Trigonal Zr2WMo3N6 from first principles

Zr2WMo3N6 was derived from Zr2TiMo3N6 (P312; itself made from MoN by substitution) by replacing Ti by W.

We optimised the atoms and lattice with plane-wave r2SCAN in our DFT code, keeping the symmetry. For comparison we relaxed it with the hybrid HSE06 (our DFT code) and PBEsol (our DFT code).

Computing times, on virtual CPUs of a shared AMD EPYC server
Method | k-points | One run
r2SCAN (our DFT code) | 8×8×6 | 62 s on 1 CPU
r2SCAN (VASP) | 8×8×6 | not given
PBEsol (our DFT code) | 8×8×6 | 40 s on 1 CPU
MGGAC (VASP) | 8×8×6 | not given
r2SCAN+SOC (our DFT code) | 8×8×6 | 2 min on 2 CPUs
HSE06 (our DFT code) | 8×8×6 | 2.3 min on 8 CPUs
One run is the wall time to compute the 12-atom cell from scratch, at fixed geometry with those k-points, plus any analysis of its bands, orbitals and charges, which differs between methods.

A machine-learned potential finds that this structure, once disturbed, distorts and gains at least 12 meV per atom. HSE06 tends to make a metal's bands too wide and its moments too large, so a GGA is often nearer to measurement. The density of states is a broadened average over interpolated bands, and can be 20% or more from the value at the Fermi level itself.

data_Zr2WMo3N6
_symmetry_space_group_name_H-M 'P312'
_symmetry_Int_Tables_number 149
_cell_length_a 5.057
_cell_length_b 5.057
_cell_length_c 5.787
_cell_angle_alpha 90
_cell_angle_beta 90
_cell_angle_gamma 120
loop_
_atom_site_label
_atom_site_fract_x
_atom_site_fract_y
_atom_site_fract_z
N1 0.3339 0.0039 0.2395
W1 0 0 0
Zr1 0 0 0.5
Zr2 0.3333 0.6667 0.5
Mo1 0.3333 0.6667 0
Mo2 0.6667 0.3333 0
Mo3 0.6667 0.3333 0.5

Property | r2SCAN | HSE06 | PBEsol
Formation energy (eV/atom) | −0.813 | −0.705 | −0.891
Volume per atom (Å³) | 10.68 | 10.48 | 10.47
Bulk modulus (GPa) | n/a | n/a | 334
Density of states within 0.4 eV of E_F (states/eV per atom) | 0.31 | 0.24 | 0.33
Shear modulus (GPa) | n/a | n/a | 209
Debye temperature from elasticity (K) | n/a | n/a | 698

It has no band gap in r2SCAN. It has none in HSE06 either. Local-orbital LDA in the program SIESTA disagrees on the formation energy, giving −1.349 eV/atom.

At 0 K, PBEsol finds no imaginary vibration at the zone centre, though the machine-learned potential PET-OMat-S finds it unstable, with imaginary vibration in a supercell of 48 atoms (down to 171i cm⁻¹).